Relaxed structures: SnSi2Ge3

In SnSi2Ge3, a fraction x of the Sn atoms was replaced by Pb. Every composition used one cell of 12 atoms with 2 of these sites, and the atoms and the lattice relaxed.

SnSi2Ge3 (C2221), relaxed in r2SCAN (VASP):
{"group": "C222_1", "cell": {"a": 5.741, "b": 17.137, "c": 5.725}, "sites": [["Ge", "4a", 0.2219, 0, 0.5], ["Ge", "8c", 0.2368, 0.1717, 0.9778], ["Si", "4b", 0, 0.0845, 0.75], ["Si", "4b", 0, 0.2475, 0.25], ["Sn", "4b", 0, 0.4133, 0.75]]}

SnSi2Ge3 (C2221), relaxed in rVV10 (VASP):
{"group": "C222_1", "cell": {"a": 5.867, "b": 17.494, "c": 5.848}, "sites": [["Ge", "4a", 0.2211, 0, 0.5], ["Ge", "8c", 0.2368, 0.1717, 0.9771], ["Si", "4b", 0, 0.0846, 0.75], ["Si", "4b", 0, 0.2473, 0.25], ["Sn", "4b", 0, 0.4132, 0.75]]}

SnSi2Ge3 (C2221), relaxed in mBEEF (VASP):
{"group": "C222_1", "cell": {"a": 5.723, "b": 17.056, "c": 5.729}, "sites": [["Ge", "4a", 0.2199, 0, 0], ["Ge", "8c", 0.2374, 0.172, 0.4786], ["Si", "4b", 0, 0.085, 0.25], ["Si", "4b", 0, 0.2476, 0.75], ["Sn", "4b", 0, 0.4137, 0.25]]}

SnPbSi4Ge6 (C2), relaxed in r2SCAN (VASP):
{"group": "C2", "cell": {"a": 5.771, "b": 17.208, "c": 5.751, "beta": 90.01}, "sites": [["Ge", "4c", 0.2178, 0.0015, 0.2457], ["Ge", "4c", 0.2327, 0.8268, 0.7766], ["Ge", "4c", 0.2369, 0.1717, 0.7259], ["Pb", "2b", 0, 0.4131, 0.5], ["Si", "2a", 0, 0.2466, 0], ["Si", "2a", 0, 0.9155, 0], ["Si", "2b", 0, 0.0847, 0.5], ["Si", "2b", 0, 0.7523, 0.5], ["Sn", "2a", 0, 0.5876, 0]]}

SnPbSi4Ge6 (C2), relaxed in PBEsol (GPAW):
{"group": "C2", "cell": {"a": 5.77, "b": 17.209, "c": 5.754, "beta": 90.0}, "sites": [["Ge", "4c", 0.2198, 0.0015, 0.2458], ["Ge", "4c", 0.2331, 0.8269, 0.7767], ["Ge", "4c", 0.237, 0.1717, 0.7257], ["Pb", "2b", 0, 0.4128, 0.5], ["Si", "2a", 0, 0.2464, 0], ["Si", "2a", 0, 0.9158, 0], ["Si", "2b", 0, 0.0844, 0.5], ["Si", "2b", 0, 0.7526, 0.5], ["Sn", "2a", 0, 0.5881, 0]]}

SnPbSi4Ge6 (C2), relaxed in rVV10 (VASP):
{"group": "C2", "cell": {"a": 5.907, "b": 17.592, "c": 5.88, "beta": 90.0}, "sites": [["Ge", "4c", 0.2163, 0.0017, 0.2452], ["Ge", "4c", 0.2324, 0.8266, 0.7779], ["Ge", "4c", 0.237, 0.1718, 0.7247], ["Pb", "2b", 0, 0.4131, 0.5], ["Si", "2a", 0, 0.2462, 0], ["Si", "2a", 0, 0.9154, 0], ["Si", "2b", 0, 0.0849, 0.5], ["Si", "2b", 0, 0.7525, 0.5], ["Sn", "2a", 0, 0.5878, 0]]}

SnPbSi4Ge6 (C2), relaxed in mBEEF (VASP):
{"group": "C2", "cell": {"a": 5.747, "b": 17.059, "c": 5.764, "beta": 90.04}, "sites": [["Ge", "4c", 0.219, 0.0012, 0.7459], ["Ge", "4c", 0.233, 0.8269, 0.2754], ["Ge", "4c", 0.2362, 0.1721, 0.2262], ["Pb", "2a", 0, 0.4129, 0], ["Si", "2a", 0, 0.0845, 0], ["Si", "2a", 0, 0.7521, 0], ["Si", "2b", 0, 0.247, 0.5], ["Si", "2b", 0, 0.9153, 0.5], ["Sn", "2b", 0, 0.5878, 0.5]]}

PbSi2Ge3 (C2221), relaxed in r2SCAN (VASP):
{"group": "C222_1", "cell": {"a": 5.805, "b": 17.277, "c": 5.776}, "sites": [["Ge", "4a", 0.2137, 0, 0.5], ["Ge", "8c", 0.2326, 0.1732, 0.9714], ["Pb", "4b", 0, 0.4121, 0.75], ["Si", "4b", 0, 0.0847, 0.75], ["Si", "4b", 0, 0.2469, 0.25]]}

PbSi2Ge3 (C2221), relaxed in PBEsol (GPAW):
{"group": "C222_1", "cell": {"a": 5.802, "b": 17.272, "c": 5.779}, "sites": [["Ge", "4a", 0.2165, 0, 0.5], ["Ge", "8c", 0.2325, 0.1732, 0.9711], ["Pb", "4b", 0, 0.4115, 0.75], ["Si", "4b", 0, 0.0843, 0.75], ["Si", "4b", 0, 0.2466, 0.25]]}

PbSi2Ge3 (C2221), relaxed in rVV10 (VASP):
{"group": "C222_1", "cell": {"a": 5.948, "b": 17.692, "c": 5.91}, "sites": [["Ge", "4a", 0.211, 0, 0.5], ["Ge", "8c", 0.2328, 0.1735, 0.97], ["Pb", "4b", 0, 0.4122, 0.75], ["Si", "4b", 0, 0.0851, 0.75], ["Si", "4b", 0, 0.2464, 0.25]]}
